Relaxed structures: YCuP2

In YCuP2, every Y atom was replaced by La, Nd, Tb or Dy. Each began in the structure of YCuP2, and the atoms and the lattice relaxed within its symmetry.

YCuP2 (I-4m2), relaxed in LDA (GPAW):
{"group": "I-4m2", "cell": {"a": 3.803, "c": 9.203}, "sites": [["Cu", "2c", 0, 0.5, 0.25], ["P", "4e", 0, 0, 0.3794], ["Y", "2a", 0, 0, 0]]}

YCuP2 (I-4m2), relaxed in r2SCAN-L (VASP):
{"group": "I-4m2", "cell": {"a": 3.866, "c": 9.451}, "sites": [["Cu", "2c", 0, 0.5, 0.25], ["P", "4e", 0, 0, 0.3818], ["Y", "2a", 0, 0, 0]]}

LaCuP2 (I-4m2), relaxed in LDA (GPAW):
{"group": "I-4m2", "cell": {"a": 4.023, "c": 9.033}, "sites": [["Cu", "2c", 0, 0.5, 0.25], ["La", "2a", 0, 0, 0], ["P", "4e", 0, 0, 0.3774]]}

LaCuP2 (I-4m2), relaxed in r2SCAN (VASP):
{"group": "I-4m2", "cell": {"a": 4.091, "c": 9.233}, "sites": [["Cu", "2c", 0, 0.5, 0.25], ["La", "2a", 0, 0, 0], ["P", "4e", 0, 0, 0.3797]]}

LaCuP2 (I-4m2), relaxed in r2SCAN-L (VASP):
{"group": "I-4m2", "cell": {"a": 4.09, "c": 9.284}, "sites": [["Cu", "2c", 0, 0.5, 0.25], ["La", "2a", 0, 0, 0], ["P", "4e", 0, 0, 0.38]]}

NdCuP2 (I-4m2), spin-polarized, relaxed in r2SCAN (VASP):
{"group": "I-4m2", "cell": {"a": 4.001, "c": 9.228}, "sites": [["Cu", "2c", 0, 0.5, 0.25], ["Nd", "2a", 0, 0, 0], ["P", "4e", 0, 0, 0.3799]]}

TbCuP2 (I-4m2), spin-polarized, relaxed in r2SCAN (VASP):
{"group": "I-4m2", "cell": {"a": 3.879, "c": 9.339}, "sites": [["Cu", "2c", 0, 0.5, 0.25], ["P", "4e", 0, 0, 0.3807], ["Tb", "2a", 0, 0, 0]]}

DyCuP2 (I-4m2), spin-polarized, relaxed in r2SCAN (VASP):
{"group": "I-4m2", "cell": {"a": 3.876, "c": 9.419}, "sites": [["Cu", "2c", 0, 0.5, 0.25], ["Dy", "2a", 0, 0, 0], ["P", "4e", 0, 0, 0.3821]]}

LaCuP2 (I-4m2), held on the lattice of YCuP2, relaxed in PBEsol (VASP):
{"group": "I-4m2", "cell": {"a": 3.836, "c": 9.274}, "sites": [["Cu", "2c", 0, 0.5, 0.25], ["La", "2a", 0, 0, 0], ["P", "4e", 0, 0, 0.379]]}

LaCuP2 (I-4m2), held on the lattice of YCuP2, relaxed in r2SCAN (VASP):
{"group": "I-4m2", "cell": {"a": 3.871, "c": 9.372}, "sites": [["Cu", "2c", 0, 0.5, 0.25], ["La", "2a", 0, 0, 0], ["P", "4e", 0, 0, 0.3802]]}

LaCuP2 (I-4m2), held on the lattice of YCuP2, relaxed in r2SCAN-L (VASP):
{"group": "I-4m2", "cell": {"a": 3.866, "c": 9.45}, "sites": [["Cu", "2c", 0, 0.5, 0.25], ["La", "2a", 0, 0, 0], ["P", "4e", 0, 0, 0.3806]]}
